Computed properties of SrCd2Br5Cl (Cm)

This crystal was built from CaPb2Br6 (C2/m) by replacing 16.7% of the Br by Cl in an ordered pattern, then replacing Ca by Sr, then replacing Pb by Cd.

How was it computed?
Our DFT code relaxed the cell in r2SCAN, with our DFT code's soft PAW datasets, plane waves to 500 eV, Gaussian smearing of 0.02 eV. That geometry also served for the hybrid HSE06 (VASP). A copy was also relaxed with PBEsol (our DFT code).

Computing times, on virtual CPUs of a shared AMD EPYC server
Method | k-points | One run
r2SCAN (our DFT code) | 6×3×6 | 2.1 min on 1 CPU
PBEsol (our DFT code) | 6×3×6 | 76 s on 1 CPU
MS1 (VASP) | 6×3×6 | not given
B1WC (VASP) | 3×2×3 | not given
HSE06 (VASP) | 3×2×3 | not given
One run is the wall time to compute the 9-atom cell from scratch, at fixed geometry with those k-points, plus any analysis of its bands, orbitals and charges, which differs between methods.

An atom moved by 1.0 Å as the cell relaxed, so its bonds may not be those that it was built with. The cell's proportions changed by 32% as it relaxed. The formation energy's elemental references include the Br2 molecule.

Where are the atoms?
The crystal is monoclinic, Cm (No. 8), with a = 17.331 Å, b = 4.173 Å, c = 8.248 Å, β = 100.6°. Its sites are Sr 2a (0.0062, 0, 0.993); Cl 2a (0.1723, 0, 0.131); Br 2a (0.8260, 0, 0.889), 2a (0.1671, 0, 0.574), 2a (0.8297, 0, 0.426), 2a (0.4924, 0, 0.725), 2a (0.5079, 0, 0.259); Cd 2a (0.3287, 0, 0.660), 2a (0.6696, 0, 0.342).

What does the calculation predict?
Property | Method and value
Band gap (eV) | r2SCAN gives 3.62, HSE06 gives 4.24, PBEsol gives 3.03
Formation energy (eV/atom) | r2SCAN gives −1.639, PBEsol gives −1.430
Volume per atom (Å³) | r2SCAN gives 32.57, PBEsol gives 31.88
Mean static permittivity | r2SCAN gives 6.6, PBEsol gives 6.8
Bulk modulus (GPa) | PBEsol gives 9
Harmonic-mean electron mass (m_e) | r2SCAN gives 0.403, PBEsol gives 0.367

In r2SCAN the gap is indirect; the valence edge is mainly Br p.

What is known of its stability?
At 0 K, r2SCAN finds no imaginary vibration at the zone centre.